IrIn3 (Cmcm)

The starting structure is a calculated one from the Alexandria database (agm003296841).

We optimised the atoms and lattice with plane-wave r2SCAN in our DFT code, keeping the symmetry. We then ran the hybrid HSE06 (our DFT code) on the result. For comparison we relaxed it with PBEsol (our DFT code) and the machine-learned potential PET-OMAD-S.

Computing times, on virtual CPUs of a shared AMD EPYC server
Method | k-points | One run
r2SCAN (our DFT code) | 10×10×4 | 1.7 min on 1 CPU
r2SCAN (VASP) | 10×10×4 | not given
PBEsol (our DFT code) | 10×10×4 | 70 s on 1 CPU
r2SCAN+D3(BJ)-ATM (our DFT code) | 10×10×4 | 1.7 min on 2 CPUs
HSE06 (our DFT code) | 10×10×4 | 64 s on 12 CPUs
PET-OMAD-S | n/a | under 1 s on 1 CPU
One run is the wall time to compute the 8-atom cell from scratch, at fixed geometry with those k-points, plus any analysis of its bands, orbitals and charges, which differs between methods.

HSE06 tends to make a metal's bands too wide and its moments too large, so a GGA is often nearer to measurement. The density of states is a broadened average over interpolated bands, and can be 20% or more from the value at the Fermi level itself.

The crystal is orthorhombic, Cmcm (No. 63), with a = 3.985 Å, b = 9.628 Å, c = 8.717 Å. Its sites are In 4c (0, 0.059, 1/4), 8f (0, 0.355, 0.050); Ir 4c (0, 0.229, 3/4).

Property | r2SCAN | HSE06 | PBEsol | PET-OMAD-S
Formation energy (eV/atom) | −0.241 | n/a | −0.160 | −0.166
Volume per atom (Å³) | 20.90 | n/a | 20.50 | 20.46
Bulk modulus (GPa) | n/a | n/a | 103 | 97
Density of states at E_F (states/eV per atom) | 0.36 | 0.29 | 0.39 | n/a
Shear modulus (GPa) | n/a | n/a | 32 | 37
Debye temperature from elasticity (K) | n/a | n/a | 209 | 225
Highest phonon at Γ (cm⁻¹) | n/a | n/a | 171 | 174

It has no band gap in r2SCAN, and the states at the Fermi level are mainly In p and Ir d. It has none in HSE06 either.

A sample of this composition has been made, with a cell that fits P42/mnm (Pöttgen et al., 1998).

At 0 K, PBEsol finds no imaginary vibration at the zone centre.